Crystal record: Ga2CuGeO5 (P3m1)

Ga2CuGeO5 was modelled from Sc2ZnGeO5 (P3m1; itself made from Ge2Sb2Te5 by substitution) by replacing Zn by Cu, then replacing Sc by Ga.

How was it computed?
The geometry is from r2SCAN+rVV10 (VASP, 520 eV cutoff) under symmetry constraints. Values from rev-vdW-DF2 (VASP) follow a separate relaxation.

Computing times, on virtual CPUs of a shared Intel Xeon server
Method | k-points | One run
r2SCAN+rVV10 (VASP) | 11×11×3 | not given
rev-vdW-DF2 (VASP) | 11×11×3 | not given
PBEsol+DMFT (w2dynamics) | 18×18×4 | 8.8 min on 8 CPUs
One run is the wall time to compute the 9-atom cell from scratch, at fixed geometry with those k-points, plus any analysis of its bands, orbitals and charges, which differs between methods. DMFT's k-points and times are for primitive cells, which can have fewer atoms, and one run covers its bands and all the iterations of its loop.

A machine-learned potential finds that this structure, once disturbed, distorts and gains at least 159 meV per atom. The density of states is a broadened average over interpolated bands, and can be 20% or more from the value at the Fermi level itself.

Where are the atoms?
The crystal is trigonal (P3m1). Its primitive cell in extended XYZ format, in Å:
9
Lattice="3.038 0 0 -1.519 2.6309 0 0 0 12.0347" pbc="T T T"
O 0 0 12.01
O 1.519 0.877 9.361
O 0 1.754 2.617
O 0 1.754 7.283
O 1.519 0.877 4.7
Ga 0 0 7.953
Ga 0 0 3.964
Cu 1.519 0.877 1.455
Ge 0 1.754 10.83

What does the calculation predict?
Formation energy (eV/atom): r2SCAN+rVV10 gives −1.342, rev-vdW-DF2 gives −1.306
Volume per atom (Å³): r2SCAN+rVV10 gives 10.69, rev-vdW-DF2 gives 11.02
Density of states at E_F (states/eV per atom): r2SCAN+rVV10 gives 0.35, rev-vdW-DF2 gives 0.43

It has no band gap in r2SCAN+rVV10, and the states at the Fermi level are mainly Cu d and O p. Dynamical mean-field theory (PBEsol+DMFT in w2dynamics; U = 9.4 eV and J = 0.98 eV on Cu d; a static U of 8 eV on O p) describes the paramagnet at 600 K. Such results depend on U and J, and some true Mott insulators stay metals. The paramagnet is a Fermi liquid. It has a mass enhancement of 1.0 and no large unscreened d moment.